Pd2SeTe3 (P21)

Pd2SeTe3 was modelled from Pd2SeS3 (P21; itself made from PdS2 by substitution) by replacing S by Te.

Structure relaxed by rVV10 in our DFT code.

Computing times, on virtual CPUs of a shared AMD EPYC server
Method | k-points | One run
rVV10 (our DFT code) | 5×5×4 | 3.1 min on 1 CPU
MS-PBEl (VASP) | 5×5×4 | not given
r2SCAN+rVV10 (VASP) | 5×5×4 | not given
HSE06 (our DFT code) | 3×3×2 | 1.9 min on 2 CPUs
HISS (our DFT code) | 3×3×2 | 2.1 min on 2 CPUs
One run is the wall time to compute the 12-atom cell from scratch, at fixed geometry with those k-points, plus any analysis of its bands, orbitals and charges, which differs between methods.

The cell's proportions changed by 32% as it relaxed. The geometry comes from the rVV10 functional, which tends to make lattice constants too large, by up to about 3%.

data_Pd2SeTe3
_symmetry_space_group_name_H-M 'P21'
_symmetry_Int_Tables_number 4
_cell_length_a 6.66
_cell_length_b 6.675
_cell_length_c 6.67
_cell_angle_alpha 90
_cell_angle_beta 90.55
_cell_angle_gamma 90
loop_
_atom_site_label
_atom_site_fract_x
_atom_site_fract_y
_atom_site_fract_z
Te1 0.1204 0.8762 0.13
Te2 0.3704 0.1269 0.6201
Te3 0.373 0.3769 0.1246
Se1 0.1183 0.6207 0.6317
Pd1 0.5062 0.0031 0.2516
Pd2 0.0002 0.4963 0.2586

Formation energy (eV/atom): rVV10 gives −0.244
Volume per atom (Å³): rVV10 gives 24.71

It has no band gap in rVV10.